Relaxed structures: GdNiBi

One point defect at a time was put into GdNiBi: Ni-on-Bi antisite; Ni interstitial; O interstitial. The perfect cell has 24 atoms. Its lattice was held, and the atoms relaxed.

GdNiBi (F-43m), spin-polarized, relaxed in PBEsol:
{"group": "F-43m", "cell": {"a": 6.427}, "sites": [["Bi", "4b", 0, 0, 0.5], ["Gd", "4a", 0, 0, 0], ["Ni", "4d", 0.25, 0.25, 0.75]]}

A neutral Ni-on-Bi antisite in GdNiBi (F-43m), 24-atom cell, spin-polarized, relaxed in PBEsol:
{"group": "F-43m", "cell": {"a": 12.853}, "sites": [["Bi", "4c", 0.25, 0.25, 0.25], ["Bi", "24f", 0, 0, 0.248], ["Gd", "4a", 0, 0, 0], ["Gd", "4b", 0, 0, 0.5], ["Gd", "24g", 0.0078, 0.25, 0.75], ["Ni", "4d", 0.25, 0.25, 0.75], ["Ni", "16e", 0.1235, 0.1235, 0.6235], ["Ni", "16e", 0.1251, 0.1251, 0.1251]]}

A neutral Ni interstitial in GdNiBi (F-43m), 24-atom cell, spin-polarized, relaxed in PBEsol:
{"group": "F-43m", "cell": {"a": 12.853}, "sites": [["Bi", "16e", 0.124, 0.124, 0.376], ["Bi", "16e", 0.1245, 0.1245, 0.8755], ["Gd", "16e", 0.1257, 0.1257, 0.6257], ["Gd", "16e", 0.1272, 0.1272, 0.1272], ["Ni", "4a", 0, 0, 0], ["Ni", "4c", 0.25, 0.25, 0.25], ["Ni", "4d", 0.25, 0.25, 0.75], ["Ni", "24f", 0, 0, 0.25]]}

A neutral O interstitial in GdNiBi (F-43m), 24-atom cell, spin-polarized, relaxed in PBEsol:
25
Lattice="0 6.4267 6.4267 6.4267 0 6.4267 6.4267 6.4267 0" pbc="T T T"
Bi 6.151 6.094 2.881
Bi 3.233 3.18 3.154
Gd 6.426 9.487 3.23
O 6.495 7.691 4.478
Ni 4.788 4.74 4.742
Ni 8.334 8.021 4.808
Gd 6.426 6.443 6.274
Gd 3.224 3.19 6.403
Bi 6.422 3.203 6.416
Bi 3.222 6.389 6.387
Bi 9.66 6.367 6.393
Gd 3.216 9.599 6.386
Bi 6.401 9.754 6.541
Ni 8.04 4.76 7.974
Ni 4.819 7.98 7.983
Ni 11.215 7.956 7.954
Ni 8.057 11.259 8.046
Bi 6.39 6.313 9.527
Gd 3.224 6.407 9.621
Gd 9.531 6.381 9.594
Bi 9.648 9.6 9.602
Gd 6.438 9.482 9.67
Ni 8.053 7.997 11.21
Ni 11.246 11.196 11.193
Gd 6.438 6.456 12.695
